Relaxed structures: La2PdAgGe2

The amount of Au in La2PdAgGe2 was varied, by putting it in place of one Ag atom in cells of 54 and 24 atoms. In each cell the atoms and the lattice relaxed.

La2PdAgGe2 (P-6m2), relaxed in HSE06:
{"group": "P-6m2", "cell": {"a": 4.429, "c": 8.399}, "sites": [["Ag", "1d", "1/3", "2/3", 0.5], ["Ge", "1b", 0, 0, 0.5], ["Ge", "1c", "1/3", "2/3", 0], ["La", "2i", "2/3", "1/3", 0.2395], ["Pd", "1a", 0, 0, 0]]}

La2PdAgGe2 (P-6m2), relaxed in HISS:
{"group": "P-6m2", "cell": {"a": 4.427, "c": 8.398}, "sites": [["Ag", "1d", "1/3", "2/3", 0.5], ["Ge", "1b", 0, 0, 0.5], ["Ge", "1c", "1/3", "2/3", 0], ["La", "2i", "2/3", "1/3", 0.24], ["Pd", "1a", 0, 0, 0]]}

Au substituting for Ag in La2PdAgGe2 (P-6m2), 11.1% Au, relaxed in r2SCAN:
{"group": "R3m", "cell": {"a": 13.255, "c": 25.3}, "sites": [["Ag", "3a", 0, 0, 0.0551], ["Ag", "3a", 0, 0, 0.3885], ["Ag", "18c", 0.0001, 0.3334, 0.7219], ["Au", "3a", 0, 0, 0.7219], ["Ge", "3a", 0, 0, 0.2226], ["Ge", "3a", 0, 0, 0.5546], ["Ge", "3a", 0, 0, 0.8907], ["Ge", "9b", 0.2216, 0.1108, 0.7224], ["Ge", "9b", 0.222, 0.4439, 0.7229], ["Ge", "9b", 0.2222, 0.4444, 0.0559], ["Ge", "18c", 0, 0.3335, 0.2226], ["La", "9b", 0.1103, 0.2206, 0.8086], ["La", "9b", 0.1104, 0.2207, 0.6358], ["La", "9b", 0.1105, 0.5553, 0.6358], ["La", "9b", 0.1109, 0.5554, 0.8087], ["La", "9b", 0.1109, 0.2218, 0.3024], ["La", "9b", 0.111, 0.2221, 0.4751], ["Pd", "9b", 0.2221, 0.111, 0.8887], ["Pd", "9b", 0.2222, 0.4444, 0.8884], ["Pd", "9b", 0.2222, 0.4444, 0.2218]]}

Au substituting for Ag in La2PdAgGe2 (P-6m2), 11.1% Au, relaxed in PBEsol (doubtful: the cells may differ in a second way, such as a distortion that only some of them made, so their differences needn't come from the stated change):
{"group": "R3m", "cell": {"a": 13.159, "c": 24.757}, "sites": [["Ag", "3a", 0, 0, 0.0538], ["Ag", "3a", 0, 0, 0.3878], ["Ag", "18c", 0.0002, 0.3335, 0.7208], ["Au", "3a", 0, 0, 0.7211], ["Ge", "3a", 0, 0, 0.2237], ["Ge", "3a", 0, 0, 0.5552], ["Ge", "3a", 0, 0, 0.8917], ["Ge", "9b", 0.222, 0.4441, 0.7242], ["Ge", "9b", 0.2221, 0.111, 0.7236], ["Ge", "9b", 0.2222, 0.4444, 0.0571], ["Ge", "18c", 0, 0.3335, 0.2235], ["La", "9b", 0.1102, 0.2205, 0.6357], ["La", "9b", 0.1102, 0.5551, 0.6357], ["La", "9b", 0.1103, 0.2206, 0.8084], ["La", "9b", 0.1108, 0.5554, 0.1415], ["La", "9b", 0.1109, 0.2217, 0.3023], ["La", "9b", 0.111, 0.5555, 0.8085], ["Pd", "9b", 0.2221, 0.111, 0.8881], ["Pd", "9b", 0.2222, 0.4443, 0.8875], ["Pd", "9b", 0.2222, 0.1111, 0.5543]]}

Au substituting for Ag in La2PdAgGe2 (P-6m2), 11.1% Au, relaxed in HSE06:
{"group": "R3m", "cell": {"a": 13.276, "c": 25.216}, "sites": [["Ag", "3a", 0, 0, 0.0548], ["Ag", "3a", 0, 0, 0.3884], ["Ag", "18c", 0, 0.3333, 0.7218], ["Au", "3a", 0, 0, 0.7219], ["Ge", "3a", 0, 0, 0.2228], ["Ge", "3a", 0, 0, 0.5546], ["Ge", "3a", 0, 0, 0.8912], ["Ge", "9b", 0.2209, 0.1105, 0.7226], ["Ge", "9b", 0.2219, 0.4437, 0.7231], ["Ge", "9b", 0.2222, 0.4443, 0.056], ["Ge", "18c", 0.0001, 0.3336, 0.2227], ["La", "9b", 0.1103, 0.5551, 0.6357], ["La", "9b", 0.1103, 0.2206, 0.8088], ["La", "9b", 0.1103, 0.2207, 0.6356], ["La", "9b", 0.1107, 0.5554, 0.8087], ["La", "9b", 0.1108, 0.2217, 0.3023], ["La", "9b", 0.111, 0.2219, 0.475], ["Pd", "9b", 0.2221, 0.1111, 0.8887], ["Pd", "9b", 0.2222, 0.4443, 0.8883], ["Pd", "9b", 0.2222, 0.4444, 0.2217]]}

Au substituting for Ag in La2PdAgGe2 (P-6m2), 25% Au, relaxed in r2SCAN:
{"group": "P-6m2", "cell": {"a": 8.826, "c": 8.452}, "sites": [["Ag", "3k", 0.0004, 0.5002, 0.5], ["Au", "1b", 0, 0, 0.5], ["Ge", "1a", 0, 0, 0], ["Ge", "1d", "1/3", "2/3", 0.5], ["Ge", "3j", 0.0004, 0.5002, 0], ["Ge", "3k", 0.3332, 0.1666, 0.5], ["La", "2i", "2/3", "1/3", 0.2401], ["La", "6n", 0.1658, 0.3317, 0.2416], ["Pd", "1c", "1/3", "2/3", 0], ["Pd", "3j", 0.3334, 0.1667, 0]]}

Au substituting for Ag in La2PdAgGe2 (P-6m2), 25% Au, relaxed in PBEsol:
{"group": "P-6m2", "cell": {"a": 8.763, "c": 8.259}, "sites": [["Ag", "3k", 0.1669, 0.3338, 0.5], ["Au", "1f", "2/3", "1/3", 0.5], ["Ge", "1d", "1/3", "2/3", 0.5], ["Ge", "1e", "2/3", "1/3", 0], ["Ge", "3j", 0.1669, 0.3339, 0], ["Ge", "3k", 0.333, 0.1665, 0.5], ["La", "2g", 0, 0, 0.2397], ["La", "6n", 0.5008, 0.0017, 0.2411], ["Pd", "1c", "1/3", "2/3", 0], ["Pd", "3j", 0.3332, 0.1666, 0]]}

Au substituting for Ag in La2PdAgGe2 (P-6m2), 25% Au, relaxed in HSE06:
{"group": "P-6m2", "cell": {"a": 8.839, "c": 8.424}, "sites": [["Ag", "3k", 0.0002, 0.5001, 0.5], ["Au", "1b", 0, 0, 0.5], ["Ge", "1a", 0, 0, 0], ["Ge", "1d", "1/3", "2/3", 0.5], ["Ge", "3j", 0.0003, 0.5002, 0], ["Ge", "3k", 0.3327, 0.1663, 0.5], ["La", "2i", "2/3", "1/3", 0.24], ["La", "6n", 0.1658, 0.3316, 0.2415], ["Pd", "1c", "1/3", "2/3", 0], ["Pd", "3j", 0.3335, 0.1667, 0]]}

Au substituting for Ag in La2PdAgGe2 (P-6m2), 25% Au, relaxed in HISS:
{"group": "P-6m2", "cell": {"a": 8.833, "c": 8.423}, "sites": [["Ag", "3k", 0.0001, 0.5001, 0.5], ["Au", "1b", 0, 0, 0.5], ["Ge", "1a", 0, 0, 0], ["Ge", "1d", "1/3", "2/3", 0.5], ["Ge", "3j", 0.0003, 0.5001, 0], ["Ge", "3k", 0.3323, 0.1661, 0.5], ["La", "2i", "2/3", "1/3", 0.2404], ["La", "6n", 0.1658, 0.3317, 0.2418], ["Pd", "1c", "1/3", "2/3", 0], ["Pd", "3j", 0.3335, 0.1667, 0]]}
